Relaxed structures: Cu2HgSiSTe2Se

In Cu2HgSiSTe2Se, every Si atom was replaced by Ge or Sn. Each began in the structure of Cu2HgSiSTe2Se, and the atoms and the lattice relaxed within its symmetry.

Cu2HgSiSTe2Se (Cm), relaxed in r2SCAN+rVV10:
{"group": "Cm", "cell": {"a": 8.331, "b": 8.377, "c": 6.904, "beta": 127.1}, "sites": [["Cu", "4b", 0.4826, 0.266, 0.9811], ["Hg", "2a", 0.0289, 0, 0.5108], ["S", "2a", 0.3597, 0.5, 0.7703], ["Se", "2a", 0.437, 0, 0.7999], ["Si", "2a", 0.0378, 0.5, 0.5512], ["Te", "4b", 0.3679, 0.2239, 0.2465]]}

Cu2HgSiSTe2Se (Cm), relaxed in HSE06:
{"group": "Cm", "cell": {"a": 8.45, "b": 8.433, "c": 6.987, "beta": 127.07}, "sites": [["Cu", "4b", 0.0032, 0.2336, 0.9842], ["Hg", "2a", 0.4595, 0, 0.4966], ["S", "2a", 0.4125, 0.5, 0.7655], ["Se", "2a", 0.3603, 0, 0.797], ["Si", "2a", 0.0164, 0, 0.5547], ["Te", "4b", 0.3841, 0.2778, 0.2528]]}

Cu2HgSnSTe2Se (Cm), relaxed in PBEsol:
{"group": "Cm", "cell": {"a": 8.408, "b": 8.4, "c": 7.191, "beta": 125.51}, "sites": [["Cu", "4b", 0.4909, 0.2646, 0.9827], ["Hg", "2a", 0.019, 0.5, 0.5376], ["S", "2a", 0.4003, 0.5, 0.7939], ["Se", "2a", 0.3917, 0, 0.8055], ["Sn", "2a", 0.0083, 0, 0.5345], ["Te", "4b", 0.3611, 0.2506, 0.2253]]}

Cu2HgSnSTe2Se (Cm), relaxed in r2SCAN+rVV10:
{"group": "Cm", "cell": {"a": 8.424, "b": 8.46, "c": 7.2, "beta": 125.6}, "sites": [["Cu", "4b", 0.4908, 0.2646, 0.9823], ["Hg", "2a", 0.0169, 0.5, 0.5355], ["S", "2a", 0.4017, 0.5, 0.7919], ["Se", "2a", 0.3888, 0, 0.8037], ["Sn", "2a", 0.0086, 0, 0.5348], ["Te", "4b", 0.3629, 0.2525, 0.2285]]}

Cu2HgSnSTe2Se (Cm), relaxed in HSE06:
{"group": "Cm", "cell": {"a": 8.463, "b": 8.583, "c": 7.242, "beta": 125.54}, "sites": [["Cu", "4b", 0.4915, 0.2653, 0.9828], ["Hg", "2a", 0.0122, 0.5, 0.5304], ["S", "2a", 0.3997, 0.5, 0.7844], ["Se", "2a", 0.385, 0, 0.7997], ["Sn", "2a", 0.0093, 0, 0.5351], ["Te", "4b", 0.3671, 0.2544, 0.2362]]}

Cu2HgGeSTe2Se (Cm), held on the lattice of Cu2HgSiSTe2Se, relaxed in r2SCAN:
{"group": "Cm", "cell": {"a": 8.411, "b": 8.414, "c": 6.946, "beta": 127.21}, "sites": [["Cu", "4b", 0.4944, 0.2651, 0.9811], ["Ge", "2a", 0.0093, 0, 0.541], ["Hg", "2a", 0.0039, 0.5, 0.5281], ["S", "2a", 0.4086, 0.5, 0.7797], ["Se", "2a", 0.3712, 0, 0.801], ["Te", "4b", 0.3708, 0.2668, 0.2378]]}

Cu2HgGeSTe2Se (Cm), held on the lattice of Cu2HgSiSTe2Se, relaxed in PBEsol:
{"group": "Cm", "cell": {"a": 8.26, "b": 8.316, "c": 6.886, "beta": 126.53}, "sites": [["Cu", "4b", 0.4923, 0.2643, 0.9787], ["Ge", "2a", 0.0073, 0, 0.537], ["Hg", "2a", 0.0132, 0.5, 0.5356], ["S", "2a", 0.4073, 0.5, 0.7838], ["Se", "2a", 0.3741, 0, 0.8022], ["Te", "4b", 0.3685, 0.2636, 0.2357]]}

Cu2HgGeSTe2Se (Cm), held on the lattice of Cu2HgSiSTe2Se, relaxed in HSE06:
{"group": "Cm", "cell": {"a": 8.415, "b": 8.441, "c": 6.984, "beta": 126.91}, "sites": [["Cu", "4b", 0.4958, 0.2655, 0.9818], ["Ge", "2a", 0.0104, 0, 0.542], ["Hg", "2a", 0.4974, 0, 0.5227], ["S", "2a", 0.4063, 0.5, 0.7733], ["Se", "2a", 0.3685, 0, 0.7981], ["Te", "4b", 0.3746, 0.2681, 0.2439]]}
